Relaxed structures: TaMo2ReS8

Biaxial strain was applied to TaMo2ReS8 in the (010) plane. Positive strain is tensile. Indices refer to the conventional cell of the ordered crystal (Pmm2). The atoms and the rest of the lattice relaxed, so that the only stress is the imposed one.

TaMo2ReS8 (Pmm2), -0.5% biaxial strain in the (010) plane, relaxed in r2SCAN+D3(BJ) (VASP):
{"group": "Pmm2", "cell": {"a": 3.22, "b": 11.971, "c": 5.53}, "sites": [["Mo", "1a", 0, 0, 0.6663], ["Mo", "1b", 0, 0.5, 0.3283], ["Re", "1d", 0.5, 0.5, 0.8372], ["S", "2g", 0, 0.131, 0.3364], ["S", "2g", 0, 0.3747, 0.6701], ["S", "2h", 0.5, 0.1294, 0.8292], ["S", "2h", 0.5, 0.3712, 0.1646], ["Ta", "1c", 0.5, 0, 0.1676]]}

TaMo2ReS8 (Pmm2), -0.5% biaxial strain in the (010) plane, relaxed in rev-vdW-DF2 (VASP):
{"group": "Pmm2", "cell": {"a": 3.212, "b": 11.943, "c": 5.527}, "sites": [["Mo", "1a", 0, 0, 0.6666], ["Mo", "1b", 0, 0.5, 0.3277], ["Re", "1d", 0.5, 0.5, 0.8376], ["S", "2g", 0, 0.1328, 0.3371], ["S", "2g", 0, 0.3724, 0.6692], ["S", "2h", 0.5, 0.1312, 0.8292], ["S", "2h", 0.5, 0.369, 0.1648], ["Ta", "1c", 0.5, 0, 0.1673]]}

TaMo2ReS8 (Pmm2), -1% biaxial strain in the (010) plane, relaxed in r2SCAN+D3(BJ) (VASP):
{"group": "Pmm2", "cell": {"a": 3.204, "b": 11.98, "c": 5.503}, "sites": [["Mo", "1a", 0, 0, 0.6664], ["Mo", "1b", 0, 0.5, 0.3278], ["Re", "1d", 0.5, 0.5, 0.8376], ["S", "2g", 0, 0.1313, 0.3365], ["S", "2g", 0, 0.3742, 0.6698], ["S", "2h", 0.5, 0.1298, 0.8293], ["S", "2h", 0.5, 0.3707, 0.1647], ["Ta", "1c", 0.5, 0, 0.1676]]}

TaMo2ReS8 (Pmm2), -1% biaxial strain in the (010) plane, relaxed in rev-vdW-DF2 (VASP):
{"group": "Pmm2", "cell": {"a": 3.196, "b": 11.952, "c": 5.499}, "sites": [["Mo", "1a", 0, 0, 0.6668], ["Mo", "1b", 0, 0.5, 0.3274], ["Re", "1d", 0.5, 0.5, 0.8379], ["S", "2g", 0, 0.1332, 0.3372], ["S", "2g", 0, 0.3718, 0.6688], ["S", "2h", 0.5, 0.1316, 0.8293], ["S", "2h", 0.5, 0.3684, 0.165], ["Ta", "1c", 0.5, 0, 0.1673]]}

TaMo2ReS8 (Pmm2), -1.5% biaxial strain in the (010) plane, relaxed in r2SCAN+D3(BJ) (VASP):
{"group": "Pmm2", "cell": {"a": 3.188, "b": 11.992, "c": 5.475}, "sites": [["Mo", "1a", 0, 0, 0.6667], ["Mo", "1b", 0, 0.5, 0.3273], ["Re", "1d", 0.5, 0.5, 0.838], ["S", "2g", 0, 0.1317, 0.3366], ["S", "2g", 0, 0.3738, 0.6694], ["S", "2h", 0.5, 0.1302, 0.8294], ["S", "2h", 0.5, 0.3701, 0.1648], ["Ta", "1c", 0.5, 0, 0.1675]]}

TaMo2ReS8 (Pmm2), -1.5% biaxial strain in the (010) plane, relaxed in rev-vdW-DF2 (VASP):
{"group": "Pmm2", "cell": {"a": 3.18, "b": 11.972, "c": 5.471}, "sites": [["Mo", "1a", 0, 0, 0.667], ["Mo", "1b", 0, 0.5, 0.3265], ["Re", "1d", 0.5, 0.5, 0.8388], ["S", "2g", 0, 0.1335, 0.3372], ["S", "2g", 0, 0.3713, 0.6683], ["S", "2h", 0.5, 0.132, 0.8293], ["S", "2h", 0.5, 0.3678, 0.1654], ["Ta", "1c", 0.5, 0, 0.1672]]}

TaMo2ReS8 (Pmm2), -1.5% biaxial strain in the (010) plane, other dimensions held, relaxed in r2SCAN+D3(BJ) (VASP):
{"group": "Pmm2", "cell": {"a": 3.188, "b": 11.967, "c": 5.475}, "sites": [["Mo", "1a", 0, 0, 0.6667], ["Mo", "1b", 0, 0.5, 0.3274], ["Re", "1d", 0.5, 0.5, 0.8378], ["S", "2g", 0, 0.132, 0.3367], ["S", "2g", 0, 0.3735, 0.6694], ["S", "2h", 0.5, 0.1304, 0.8295], ["S", "2h", 0.5, 0.3699, 0.1647], ["Ta", "1c", 0.5, 0, 0.1676]]}

TaMo2ReS8 (Pmm2), -1.5% biaxial strain in the (010) plane, other dimensions held, relaxed in rev-vdW-DF2 (VASP):
{"group": "Pmm2", "cell": {"a": 3.18, "b": 11.934, "c": 5.471}, "sites": [["Mo", "1a", 0, 0, 0.6671], ["Mo", "1b", 0, 0.5, 0.3266], ["Re", "1d", 0.5, 0.5, 0.8385], ["S", "2g", 0, 0.1339, 0.3373], ["S", "2g", 0, 0.3709, 0.6683], ["S", "2h", 0.5, 0.1323, 0.8294], ["S", "2h", 0.5, 0.3675, 0.1653], ["Ta", "1c", 0.5, 0, 0.1673]]}
